Relaxed structures: SrFeO3

In SrFeO3, one Fe atom in 7 was replaced by Cr, Ru or Sn. All runs used one cell of 35 atoms, in which the atoms and the lattice relaxed.

Cr substituting for Fe in SrFeO3 (Pm-3m), 1 in 7, spin-polarized, relaxed in r2SCAN:
{"group": "R-3", "cell": {"a": 14.342, "c": 6.634}, "sites": [["Cr", "3b", 0, 0, 0.5], ["Fe", "18f", 0.0478, 0.2385, 0.166], ["O", "9e", 0, 0.5, 0], ["O", "18f", 0.0236, 0.6186, 0.3328], ["O", "18f", 0.0237, 0.1179, 0.3368], ["O", "18f", 0.0705, 0.8568, 0.9997], ["Sr", "3a", 0, 0, 0], ["Sr", "18f", 0.0477, 0.2382, 0.6666]]}

Cr substituting for Fe in SrFeO3 (Pm-3m), 1 in 7, spin-polarized, relaxed in PBEsol (doubtful):
{"group": "R-3", "cell": {"a": 14.16, "c": 6.555}, "sites": [["Cr", "3b", 0, 0, 0.5], ["Fe", "18f", 0.0477, 0.2374, 0.1671], ["O", "9e", 0, 0.5, 0], ["O", "18f", 0.0225, 0.6177, 0.3294], ["O", "18f", 0.0236, 0.1179, 0.335], ["O", "18f", 0.0702, 0.8566, 0.9986], ["Sr", "3a", 0, 0, 0], ["Sr", "18f", 0.048, 0.24, 0.6674]]}

Cr substituting for Fe in SrFeO3 (Pm-3m), 1 in 7, spin-polarized, relaxed in HSE06:
{"group": "R-3", "cell": {"a": 14.374, "c": 6.642}, "sites": [["Cr", "3b", 0, 0, 0.5], ["Fe", "18f", 0.0477, 0.2381, 0.1658], ["O", "9e", 0, 0.5, 0], ["O", "18f", 0.023, 0.1151, 0.3405], ["O", "18f", 0.0265, 0.6208, 0.3392], ["O", "18f", 0.0716, 0.8581, 0.0022], ["Sr", "3a", 0, 0, 0], ["Sr", "18f", 0.0475, 0.2378, 0.6657]]}

Ru substituting for Fe in SrFeO3 (Pm-3m), 1 in 7, spin-polarized, relaxed in r2SCAN:
{"group": "R-3", "cell": {"a": 14.415, "c": 6.672}, "sites": [["Fe", "18f", 0.0488, 0.2404, 0.1631], ["O", "9e", 0, 0.5, 0], ["O", "18f", 0.0237, 0.6194, 0.3335], ["O", "18f", 0.0244, 0.1201, 0.3315], ["O", "18f", 0.0711, 0.8561, 0.9992], ["Ru", "3b", 0, 0, 0.5], ["Sr", "3a", 0, 0, 0], ["Sr", "18f", 0.048, 0.2395, 0.6679]]}

Sn substituting for Fe in SrFeO3 (Pm-3m), 1 in 7, spin-polarized, relaxed in r2SCAN:
{"group": "R-3", "cell": {"a": 14.48, "c": 6.709}, "sites": [["Fe", "18f", 0.0494, 0.2401, 0.1634], ["O", "9e", 0, 0.5, 0], ["O", "18f", 0.0205, 0.6167, 0.3255], ["O", "18f", 0.0263, 0.1244, 0.3251], ["O", "18f", 0.0686, 0.8528, 0.995], ["Sn", "3b", 0, 0, 0.5], ["Sr", "3a", 0, 0, 0], ["Sr", "18f", 0.0483, 0.2415, 0.6691]]}

Sn substituting for Fe in SrFeO3 (Pm-3m), 1 in 7, spin-polarized, relaxed in PBEsol:
{"group": "R-3", "cell": {"a": 14.313, "c": 6.63}, "sites": [["Fe", "18f", 0.0492, 0.2412, 0.1613], ["O", "9e", 0, 0.5, 0], ["O", "18f", 0.0222, 0.6187, 0.3314], ["O", "18f", 0.0241, 0.1247, 0.3243], ["O", "18f", 0.0716, 0.8553, 0.9993], ["Sn", "3b", 0, 0, 0.5], ["Sr", "3a", 0, 0, 0], ["Sr", "18f", 0.0481, 0.2408, 0.6686]]}

Sn substituting for Fe in SrFeO3 (Pm-3m), 1 in 7, spin-polarized, relaxed in HSE06:
{"group": "R-3", "cell": {"a": 14.509, "c": 6.734}, "sites": [["Fe", "18f", 0.0498, 0.24, 0.1673], ["O", "9e", 0, 0.5, 0], ["O", "18f", 0.0189, 0.6142, 0.3151], ["O", "18f", 0.0309, 0.1257, 0.3253], ["O", "18f", 0.0627, 0.8482, 0.9875], ["Sn", "3b", 0, 0, 0.5], ["Sr", "3a", 0, 0, 0], ["Sr", "18f", 0.0485, 0.2422, 0.6711]]}
